Relaxed structures: YSc2InN4

A uniaxial stress strained YSc2InN4 along [001]. Positive strain is tensile. Indices refer to the conventional cell of the ordered crystal (P2/m). The atoms and the rest of the lattice relaxed, so that the only stress is the imposed one.

YSc2InN4 (P2/m), relaxed in PBE (VASP):
{"group": "P2/m", "cell": {"a": 5.685, "b": 3.31, "c": 5.751, "beta": 109.85}, "sites": [["In", "1g", 0.5, 0, 0.5], ["N", "2m", 0.2513, 0, 0.7687], ["N", "2n", 0.2469, 0.5, 0.2356], ["Sc", "1a", 0, 0, 0], ["Sc", "1e", 0.5, 0.5, 0], ["Y", "1f", 0, 0.5, 0.5]]}

YSc2InN4 (P2/m), relaxed in PBEsol (SIESTA):
{"group": "P2/m", "cell": {"a": 5.634, "b": 3.282, "c": 5.702, "beta": 109.82}, "sites": [["In", "1g", 0.5, 0, 0.5], ["N", "2m", 0.2515, 0, 0.7696], ["N", "2n", 0.2458, 0.5, 0.2341], ["Sc", "1a", 0, 0, 0], ["Sc", "1e", 0.5, 0.5, 0], ["Y", "1f", 0, 0.5, 0.5]]}

YSc2InN4 (P2/m), -1% uniaxial strain along [001], relaxed in PBE (VASP):
{"group": "P2/m", "cell": {"a": 5.685, "b": 3.318, "c": 5.693, "beta": 109.5}, "sites": [["In", "1g", 0.5, 0, 0.5], ["N", "2m", 0.2519, 0, 0.768], ["N", "2n", 0.2464, 0.5, 0.2347], ["Sc", "1a", 0, 0, 0], ["Sc", "1e", 0.5, 0.5, 0], ["Y", "1f", 0, 0.5, 0.5]]}

YSc2InN4 (P2/m), -1% uniaxial strain along [001], relaxed in r2SCAN (VASP):
{"group": "P2/m", "cell": {"a": 5.666, "b": 3.305, "c": 5.669, "beta": 109.45}, "sites": [["In", "1g", 0.5, 0, 0.5], ["N", "2m", 0.2529, 0, 0.767], ["N", "2n", 0.2477, 0.5, 0.2362], ["Sc", "1a", 0, 0, 0], ["Sc", "1e", 0.5, 0.5, 0], ["Y", "1f", 0, 0.5, 0.5]]}

YSc2InN4 (P2/m), -1% uniaxial strain along [001], relaxed in PBEsol (SIESTA):
{"group": "P2/m", "cell": {"a": 5.636, "b": 3.29, "c": 5.645, "beta": 109.52}, "sites": [["In", "1g", 0.5, 0, 0.5], ["N", "2m", 0.252, 0, 0.769], ["N", "2n", 0.2454, 0.5, 0.2333], ["Sc", "1a", 0, 0, 0], ["Sc", "1e", 0.5, 0.5, 0], ["Y", "1f", 0, 0.5, 0.5]]}

YSc2InN4 (P2/m), -0.5% uniaxial strain along [001], relaxed in PBE (VASP):
{"group": "P2/m", "cell": {"a": 5.685, "b": 3.314, "c": 5.722, "beta": 109.67}, "sites": [["In", "1g", 0.5, 0, 0.5], ["N", "2m", 0.2516, 0, 0.7683], ["N", "2n", 0.2466, 0.5, 0.2352], ["Sc", "1a", 0, 0, 0], ["Sc", "1e", 0.5, 0.5, 0], ["Y", "1f", 0, 0.5, 0.5]]}

YSc2InN4 (P2/m), -0.5% uniaxial strain along [001], relaxed in r2SCAN (VASP):
{"group": "P2/m", "cell": {"a": 5.665, "b": 3.301, "c": 5.697, "beta": 109.61}, "sites": [["In", "1g", 0.5, 0, 0.5], ["N", "2m", 0.2527, 0, 0.7674], ["N", "2n", 0.2479, 0.5, 0.2366], ["Sc", "1a", 0, 0, 0], ["Sc", "1e", 0.5, 0.5, 0], ["Y", "1f", 0, 0.5, 0.5]]}

YSc2InN4 (P2/m), -0.5% uniaxial strain along [001], relaxed in PBEsol (SIESTA):
{"group": "P2/m", "cell": {"a": 5.636, "b": 3.286, "c": 5.674, "beta": 109.67}, "sites": [["In", "1g", 0.5, 0, 0.5], ["N", "2m", 0.2518, 0, 0.7693], ["N", "2n", 0.2456, 0.5, 0.2337], ["Sc", "1a", 0, 0, 0], ["Sc", "1e", 0.5, 0.5, 0], ["Y", "1f", 0, 0.5, 0.5]]}

YSc2InN4 (P2/m), +0.5% uniaxial strain along [001], relaxed in PBE (VASP):
{"group": "P2/m", "cell": {"a": 5.686, "b": 3.306, "c": 5.78, "beta": 110.04}, "sites": [["In", "1g", 0.5, 0, 0.5], ["N", "2m", 0.251, 0, 0.7691], ["N", "2n", 0.2471, 0.5, 0.236], ["Sc", "1a", 0, 0, 0], ["Sc", "1e", 0.5, 0.5, 0], ["Y", "1f", 0, 0.5, 0.5]]}

YSc2InN4 (P2/m), +0.5% uniaxial strain along [001], relaxed in r2SCAN (VASP):
{"group": "P2/m", "cell": {"a": 5.666, "b": 3.293, "c": 5.754, "beta": 109.95}, "sites": [["In", "1g", 0.5, 0, 0.5], ["N", "2m", 0.2521, 0, 0.7681], ["N", "2n", 0.2483, 0.5, 0.2375], ["Sc", "1a", 0, 0, 0], ["Sc", "1e", 0.5, 0.5, 0], ["Y", "1f", 0, 0.5, 0.5]]}

YSc2InN4 (P2/m), +0.5% uniaxial strain along [001], relaxed in PBEsol (SIESTA):
{"group": "P2/m", "cell": {"a": 5.633, "b": 3.279, "c": 5.731, "beta": 109.97}, "sites": [["In", "1g", 0.5, 0, 0.5], ["N", "2m", 0.2512, 0, 0.7699], ["N", "2n", 0.246, 0.5, 0.2345], ["Sc", "1a", 0, 0, 0], ["Sc", "1e", 0.5, 0.5, 0], ["Y", "1f", 0, 0.5, 0.5]]}

YSc2InN4 (P2/m), +1% uniaxial strain along [001], relaxed in PBE (VASP):
{"group": "P2/m", "cell": {"a": 5.688, "b": 3.302, "c": 5.809, "beta": 110.23}, "sites": [["In", "1g", 0.5, 0, 0.5], ["N", "2m", 0.2506, 0, 0.7695], ["N", "2n", 0.2473, 0.5, 0.2364], ["Sc", "1a", 0, 0, 0], ["Sc", "1e", 0.5, 0.5, 0], ["Y", "1f", 0, 0.5, 0.5]]}

YSc2InN4 (P2/m), +1% uniaxial strain along [001], relaxed in r2SCAN (VASP):
{"group": "P2/m", "cell": {"a": 5.667, "b": 3.29, "c": 5.783, "beta": 110.14}, "sites": [["In", "1g", 0.5, 0, 0.5], ["N", "2m", 0.2518, 0, 0.7685], ["N", "2n", 0.2486, 0.5, 0.2379], ["Sc", "1a", 0, 0, 0], ["Sc", "1e", 0.5, 0.5, 0], ["Y", "1f", 0, 0.5, 0.5]]}

YSc2InN4 (P2/m), +1% uniaxial strain along [001], relaxed in PBEsol (SIESTA):
{"group": "P2/m", "cell": {"a": 5.634, "b": 3.275, "c": 5.759, "beta": 110.15}, "sites": [["In", "1g", 0.5, 0, 0.5], ["N", "2m", 0.2509, 0, 0.7703], ["N", "2n", 0.2462, 0.5, 0.2348], ["Sc", "1a", 0, 0, 0], ["Sc", "1e", 0.5, 0.5, 0], ["Y", "1f", 0, 0.5, 0.5]]}

YSc2InN4 (P2/m), +1% uniaxial strain along [001], other dimensions held, relaxed in PBE (VASP):
{"group": "P2/m", "cell": {"a": 5.692, "b": 3.31, "c": 5.809, "beta": 110.03}, "sites": [["In", "1g", 0.5, 0, 0.5], ["N", "2m", 0.2508, 0, 0.7692], ["N", "2n", 0.2471, 0.5, 0.2361], ["Sc", "1a", 0, 0, 0], ["Sc", "1e", 0.5, 0.5, 0], ["Y", "1f", 0, 0.5, 0.5]]}

YSc2InN4 (P2/m), +1% uniaxial strain along [001], other dimensions held, relaxed in r2SCAN (VASP):
{"group": "P2/m", "cell": {"a": 5.672, "b": 3.297, "c": 5.783, "beta": 109.96}, "sites": [["In", "1g", 0.5, 0, 0.5], ["N", "2m", 0.2519, 0, 0.7682], ["N", "2n", 0.2484, 0.5, 0.2376], ["Sc", "1a", 0, 0, 0], ["Sc", "1e", 0.5, 0.5, 0], ["Y", "1f", 0, 0.5, 0.5]]}

YSc2InN4 (P2/m), +1% uniaxial strain along [001], other dimensions held, relaxed in PBEsol (SIESTA):
{"group": "P2/m", "cell": {"a": 5.64, "b": 3.282, "c": 5.759, "beta": 110.0}, "sites": [["In", "1g", 0.5, 0, 0.5], ["N", "2m", 0.251, 0, 0.77], ["N", "2n", 0.2461, 0.5, 0.2346], ["Sc", "1a", 0, 0, 0], ["Sc", "1e", 0.5, 0.5, 0], ["Y", "1f", 0, 0.5, 0.5]]}
